Relaxed structures: NbRu2Al

In NbRu2Al, every Ru atom was replaced by Rh or Ir. Each began in the structure of NbRu2Al, and the atoms and the lattice relaxed within its symmetry.

NbRu2Al (Fm-3m), relaxed in vdW-DF3-opt1 (Quantum ESPRESSO):
{"group": "Fm-3m", "cell": {"a": 6.14}, "sites": [["Al", "4b", 0, 0, 0.5], ["Nb", "4a", 0, 0, 0], ["Ru", "8c", 0.25, 0.25, 0.25]]}

NbRh2Al (Fm-3m), unstable to distortion according to a learned potential, relaxed in LDA (our DFT code):
{"group": "Fm-3m", "cell": {"a": 6.129}, "sites": [["Al", "4b", 0, 0, 0.5], ["Nb", "4a", 0, 0, 0], ["Rh", "8c", 0.25, 0.25, 0.25]]}

NbRh2Al (Fm-3m), unstable to distortion according to a learned potential, relaxed in vdW-DF3-opt1 (Quantum ESPRESSO):
{"group": "Fm-3m", "cell": {"a": 6.19}, "sites": [["Al", "4b", 0, 0, 0.5], ["Nb", "4a", 0, 0, 0], ["Rh", "8c", 0.25, 0.25, 0.25]]}

NbRh2Al (Fm-3m), unstable to distortion according to a learned potential, relaxed in r2SCAN+rVV10 (VASP):
{"group": "Fm-3m", "cell": {"a": 6.19}, "sites": [["Al", "4b", 0, 0, 0.5], ["Nb", "4a", 0, 0, 0], ["Rh", "8c", 0.25, 0.25, 0.25]]}

NbRh2Al (Fm-3m), unstable to distortion according to a learned potential, relaxed in HSE06 (our DFT code):
{"group": "Fm-3m", "cell": {"a": 6.182}, "sites": [["Al", "4b", 0, 0, 0.5], ["Nb", "4a", 0, 0, 0], ["Rh", "8c", 0.25, 0.25, 0.25]]}

NbIr2Al (Fm-3m), unstable to distortion according to a learned potential, relaxed in vdW-DF3-opt1 (Quantum ESPRESSO):
{"group": "Fm-3m", "cell": {"a": 6.239}, "sites": [["Al", "4b", 0, 0, 0.5], ["Ir", "8c", 0.25, 0.25, 0.25], ["Nb", "4a", 0, 0, 0]]}

NbIr2Al (Fm-3m), unstable to distortion according to a learned potential, relaxed in r2SCAN+rVV10 (VASP):
{"group": "Fm-3m", "cell": {"a": 6.24}, "sites": [["Al", "4b", 0, 0, 0.5], ["Ir", "8c", 0.25, 0.25, 0.25], ["Nb", "4a", 0, 0, 0]]}
